Orthorhombic PbTiTe3 from first principles

This crystal was modelled from PbTiS3 (Amm2; itself made from PbZrO3 by substitution) by replacing S by Te.

How was it computed?
We optimised the atoms and lattice with plane-wave PBE in VASP, keeping the symmetry. For comparison we relaxed it with the machine-learned potential MACE-MPA-0.

Computing times, on virtual CPUs of a shared server
Method | k-points | One run
PBE (VASP) | 8×7×7 | 4.6 min on 1 CPU
MS2 (VASP) | 8×7×7 | 8.2 min on 1 CPU
MACE-MPA-0 | n/a | under 1 s on 1 CPU
One run is the wall time to compute the 5-atom cell from scratch, at fixed geometry with those k-points, plus any analysis of its bands, orbitals and charges, which differs between methods.

A machine-learned potential finds that this structure, once disturbed, distorts and gains at least 112 meV per atom. The density of states is a broadened average over interpolated bands, and can be 20% or more from the value at the Fermi level itself. The orbitals' densities at the program's own Fermi level add up to more than the PBE density of states. Two such values in three are over 10% too low, and some by half.

Where are the atoms?
Orthorhombic, Amm2 (No. 38), with a = 5.413 Å, b = 7.903 Å, c = 7.846 Å
Te 4e (1/2, 0.258, 0.321), 2a (0, 0, 0.495)
Ti 2b (1/2, 0, 0.582)
Pb 2a (0, 0, 0.888)

What does the calculation predict?
Property | Method and value
Formation energy (eV/atom) | PBE gives −0.314, MACE-MPA-0 gives −0.362
Volume per atom (Å³) | PBE gives 33.57, MACE-MPA-0 gives 35.34
Density of states at E_F (states/eV per atom) | PBE gives 0.49
Highest phonon at Γ (cm⁻¹) | MACE-MPA-0 gives 216

It has no band gap in PBE, and the states at the Fermi level are mainly Ti d and Te p. Local-orbital LDA in the program SIESTA disagrees on the volume per atom, giving 30.91 Å³.

What is known of its stability?
At 0 K, local-orbital LDA in the program SIESTA finds no imaginary vibration at the zone centre, though MACE-MPA-0 finds it unstable, with imaginary vibration at the zone centre (down to 42i cm⁻¹).